Relaxed structures: Sc3HfCu2

In Sc3HfCu2, every Sc atom was replaced by Ti, Y or Zr. Each began in the structure of Sc3HfCu2, and the atoms and the lattice relaxed within its symmetry.

Sc3HfCu2 (P4/mmm), relaxed in LDA (Quantum ESPRESSO):
{"group": "P4/mmm", "cell": {"a": 3.136, "c": 10.744}, "sites": [["Cu", "2h", 0.5, 0.5, 0.1477], ["Hf", "1d", 0.5, 0.5, 0.5], ["Sc", "1a", 0, 0, 0], ["Sc", "2g", 0, 0, 0.2989]]}

Sc3HfCu2 (P4/mmm), relaxed in optPBE-vdW (VASP):
{"group": "P4/mmm", "cell": {"a": 3.231, "c": 11.06}, "sites": [["Cu", "2h", 0.5, 0.5, 0.1484], ["Hf", "1d", 0.5, 0.5, 0.5], ["Sc", "1a", 0, 0, 0], ["Sc", "2g", 0, 0, 0.3001]]}

Sc3HfCu2 (P4/mmm), relaxed in HSE06 (our DFT code):
{"group": "P4/mmm", "cell": {"a": 3.238, "c": 11.142}, "sites": [["Cu", "2h", 0.5, 0.5, 0.1473], ["Hf", "1d", 0.5, 0.5, 0.5], ["Sc", "1a", 0, 0, 0], ["Sc", "2g", 0, 0, 0.2972]]}

Sc3HfCu2 (P4/mmm), relaxed in optB88-vdW (CP2K):
{"group": "P4/mmm", "cell": {"a": 3.221, "c": 11.018}, "sites": [["Cu", "2h", 0.5, 0.5, 0.1486], ["Hf", "1d", 0.5, 0.5, 0.5], ["Sc", "1a", 0, 0, 0], ["Sc", "2g", 0, 0, 0.3002]]}

Ti3HfCu2 (P4/mmm), spin-polarized, relaxed in PBEsol (our DFT code):
{"group": "P4/mmm", "cell": {"a": 3.021, "c": 10.295}, "sites": [["Cu", "2h", 0.5, 0.5, 0.1529], ["Hf", "1d", 0.5, 0.5, 0.5], ["Ti", "1a", 0, 0, 0], ["Ti", "2g", 0, 0, 0.3023]]}

Ti3HfCu2 (P4/mmm), spin-polarized, relaxed in optPBE-vdW (VASP):
{"group": "P4/mmm", "cell": {"a": 3.067, "c": 10.471}, "sites": [["Cu", "2h", 0.5, 0.5, 0.1537], ["Hf", "1d", 0.5, 0.5, 0.5], ["Ti", "1a", 0, 0, 0], ["Ti", "2g", 0, 0, 0.3034]]}

Ti3HfCu2 (P4/mmm), spin-polarized, relaxed in HSE06 (our DFT code):
{"group": "P4/mmm", "cell": {"a": 3.07, "c": 10.43}, "sites": [["Cu", "2h", 0.5, 0.5, 0.1568], ["Hf", "1d", 0.5, 0.5, 0.5], ["Ti", "1a", 0, 0, 0], ["Ti", "2g", 0, 0, 0.3007]]}

Y3HfCu2 (P4/mmm), relaxed in PBEsol (our DFT code):
{"group": "P4/mmm", "cell": {"a": 3.38, "c": 11.474}, "sites": [["Cu", "2h", 0.5, 0.5, 0.1503], ["Hf", "1d", 0.5, 0.5, 0.5], ["Y", "1a", 0, 0, 0], ["Y", "2g", 0, 0, 0.3017]]}

Y3HfCu2 (P4/mmm), relaxed in optPBE-vdW (VASP):
{"group": "P4/mmm", "cell": {"a": 3.438, "c": 11.65}, "sites": [["Cu", "2h", 0.5, 0.5, 0.1505], ["Hf", "1d", 0.5, 0.5, 0.5], ["Y", "1a", 0, 0, 0], ["Y", "2g", 0, 0, 0.3031]]}

Y3HfCu2 (P4/mmm), relaxed in HSE06 (our DFT code):
{"group": "P4/mmm", "cell": {"a": 3.445, "c": 11.741}, "sites": [["Cu", "2h", 0.5, 0.5, 0.1504], ["Hf", "1d", 0.5, 0.5, 0.5], ["Y", "1a", 0, 0, 0], ["Y", "2g", 0, 0, 0.3016]]}

Zr3HfCu2 (P4/mmm), relaxed in PBEsol (our DFT code):
{"group": "P4/mmm", "cell": {"a": 3.145, "c": 11.191}, "sites": [["Cu", "2h", 0.5, 0.5, 0.1531], ["Hf", "1d", 0.5, 0.5, 0.5], ["Zr", "1a", 0, 0, 0], ["Zr", "2g", 0, 0, 0.307]]}

Zr3HfCu2 (P4/mmm), relaxed in LDA (Quantum ESPRESSO):
{"group": "P4/mmm", "cell": {"a": 3.118, "c": 11.026}, "sites": [["Cu", "2h", 0.5, 0.5, 0.154], ["Hf", "1d", 0.5, 0.5, 0.5], ["Zr", "1a", 0, 0, 0], ["Zr", "2g", 0, 0, 0.3068]]}

Zr3HfCu2 (P4/mmm), relaxed in optPBE-vdW (VASP):
{"group": "P4/mmm", "cell": {"a": 3.197, "c": 11.357}, "sites": [["Cu", "2h", 0.5, 0.5, 0.1528], ["Hf", "1d", 0.5, 0.5, 0.5], ["Zr", "1a", 0, 0, 0], ["Zr", "2g", 0, 0, 0.308]]}

Zr3HfCu2 (P4/mmm), relaxed in HSE06 (our DFT code):
{"group": "P4/mmm", "cell": {"a": 3.191, "c": 11.385}, "sites": [["Cu", "2h", 0.5, 0.5, 0.1475], ["Hf", "1d", 0.5, 0.5, 0.5], ["Zr", "1a", 0, 0, 0], ["Zr", "2g", 0, 0, 0.3065]]}

Zr3HfCu2 (P4/mmm), relaxed in optB88-vdW (CP2K):
{"group": "P4/mmm", "cell": {"a": 3.194, "c": 11.287}, "sites": [["Cu", "2h", 0.5, 0.5, 0.1527], ["Hf", "1d", 0.5, 0.5, 0.5], ["Zr", "1a", 0, 0, 0], ["Zr", "2g", 0, 0, 0.3081]]}

Ti3HfCu2 (P4/mmm), held on the lattice of Sc3HfCu2, spin-polarized, relaxed in r2SCAN (our DFT code):
{"group": "P4/mmm", "cell": {"a": 3.212, "c": 11.068}, "sites": [["Cu", "2h", 0.5, 0.5, 0.1536], ["Hf", "1d", 0.5, 0.5, 0.5], ["Ti", "1a", 0, 0, 0], ["Ti", "2g", 0, 0, 0.2981]]}

Ti3HfCu2 (P4/mmm), held on the lattice of Sc3HfCu2, spin-polarized, relaxed in PBEsol (our DFT code):
{"group": "P4/mmm", "cell": {"a": 3.181, "c": 10.899}, "sites": [["Cu", "2h", 0.5, 0.5, 0.1517], ["Hf", "1d", 0.5, 0.5, 0.5], ["Ti", "1a", 0, 0, 0], ["Ti", "2g", 0, 0, 0.3006]]}

Ti3HfCu2 (P4/mmm), held on the lattice of Sc3HfCu2, spin-polarized, relaxed in optPBE-vdW (VASP):
{"group": "P4/mmm", "cell": {"a": 3.231, "c": 11.06}, "sites": [["Cu", "2h", 0.5, 0.5, 0.1551], ["Hf", "1d", 0.5, 0.5, 0.5], ["Ti", "1a", 0, 0, 0], ["Ti", "2g", 0, 0, 0.3038]]}

Ti3HfCu2 (P4/mmm), held on the lattice of Sc3HfCu2, spin-polarized, relaxed in HSE06 (our DFT code):
{"group": "P4/mmm", "cell": {"a": 3.238, "c": 11.142}, "sites": [["Cu", "2h", 0.5, 0.5, 0.1655], ["Hf", "1d", 0.5, 0.5, 0.5], ["Ti", "1a", 0, 0, 0], ["Ti", "2g", 0, 0, 0.3048]]}
